Relaxed structures: Si3GeSn2

A uniaxial stress strained Si3GeSn2 along [001]. Positive strain is tensile. Indices refer to the conventional cell of the ordered crystal (Cm). The atoms and the rest of the lattice relaxed, so that the only stress is the imposed one.

Si3GeSn2 (Cm), relaxed in PBEsol (VASP):
{"group": "Cm", "cell": {"a": 21.322, "b": 4.127, "c": 7.166, "beta": 109.42}, "sites": [["Ge", "2a", 0.2928, 0, 0.9867], ["Ge", "2a", 0.4223, 0.5, 0.5621], ["Si", "2a", 0.0827, 0, 0.4076], ["Si", "2a", 0.1191, 0.5, 0.5986], ["Si", "2a", 0.129, 0, 0.1442], ["Si", "2a", 0.2447, 0, 0.2418], ["Si", "2a", 0.4148, 0, 0.107], ["Si", "2a", 0.462, 0.5, 0.2838], ["Sn", "2a", 0.0883, 0.5, 0.923], ["Sn", "2a", 0.2488, 0.5, 0.7585], ["Sn", "2a", 0.2938, 0.5, 0.4413], ["Sn", "2a", 0.4516, 0, 0.7955]]}

Si3GeSn2 (Cm), -0.75% uniaxial strain along [001], relaxed in PBEsol (VASP):
{"group": "Cm", "cell": {"a": 21.345, "b": 4.137, "c": 7.113, "beta": 109.39}, "sites": [["Ge", "2a", 0.2929, 0, 0.9863], ["Ge", "2a", 0.4222, 0.5, 0.5622], ["Si", "2a", 0.0825, 0, 0.4075], ["Si", "2a", 0.119, 0.5, 0.5981], ["Si", "2a", 0.1292, 0, 0.1442], ["Si", "2a", 0.2447, 0, 0.2425], ["Si", "2a", 0.4146, 0, 0.1073], ["Si", "2a", 0.4621, 0.5, 0.2831], ["Sn", "2a", 0.0883, 0.5, 0.9236], ["Sn", "2a", 0.2486, 0.5, 0.7587], ["Sn", "2a", 0.294, 0.5, 0.441], ["Sn", "2a", 0.4518, 0, 0.7954]]}

Si3GeSn2 (Cm), -1.5% uniaxial strain along [001], relaxed in PBEsol (VASP):
{"group": "Cm", "cell": {"a": 21.345, "b": 4.148, "c": 7.059, "beta": 109.22}, "sites": [["Ge", "2a", 0.2929, 0, 0.5999], ["Ge", "2a", 0.4222, 0.5, 0.282], ["Si", "2a", 0.0824, 0, 0.7572], ["Si", "2a", 0.119, 0.5, 0.6405], ["Si", "2a", 0.1294, 0, 0.1146], ["Si", "2a", 0.2447, 0, 0.2464], ["Si", "2a", 0.4145, 0, 0.7213], ["Si", "2a", 0.4621, 0.5, 0.6418], ["Sn", "2a", 0.0882, 0.5, 0.2523], ["Sn", "2a", 0.2484, 0.5, 0.7378], ["Sn", "2a", 0.2942, 0.5, 0.1477], ["Sn", "2a", 0.4519, 0, 0.1086]]}

Si3GeSn2 (Cm), -2.25% uniaxial strain along [001], relaxed in PBEsol (VASP):
{"group": "Cm", "cell": {"a": 21.322, "b": 4.16, "c": 7.005, "beta": 108.89}, "sites": [["Ge", "2a", 0.293, 0, 0.6005], ["Ge", "2a", 0.4223, 0.5, 0.2818], ["Si", "2a", 0.0823, 0, 0.7569], ["Si", "2a", 0.1188, 0.5, 0.6409], ["Si", "2a", 0.1295, 0, 0.1149], ["Si", "2a", 0.2448, 0, 0.2457], ["Si", "2a", 0.4144, 0, 0.7207], ["Si", "2a", 0.4621, 0.5, 0.6426], ["Sn", "2a", 0.0883, 0.5, 0.2515], ["Sn", "2a", 0.2481, 0.5, 0.7371], ["Sn", "2a", 0.2944, 0.5, 0.1484], ["Sn", "2a", 0.4521, 0, 0.109]]}

Si3GeSn2 (Cm), -2.25% uniaxial strain along [001], other dimensions held, relaxed in PBEsol (VASP):
{"group": "Cm", "cell": {"a": 21.269, "b": 4.127, "c": 7.005, "beta": 109.02}, "sites": [["Ge", "2a", 0.293, 0, 0.9857], ["Ge", "2a", 0.4224, 0.5, 0.5626], ["Si", "2a", 0.0822, 0, 0.4076], ["Si", "2a", 0.1189, 0.5, 0.5968], ["Si", "2a", 0.1295, 0, 0.1442], ["Si", "2a", 0.2447, 0, 0.2438], ["Si", "2a", 0.4144, 0, 0.1084], ["Si", "2a", 0.4622, 0.5, 0.2814], ["Sn", "2a", 0.0882, 0.5, 0.9246], ["Sn", "2a", 0.2481, 0.5, 0.7589], ["Sn", "2a", 0.2946, 0.5, 0.4406], ["Sn", "2a", 0.452, 0, 0.7955]]}
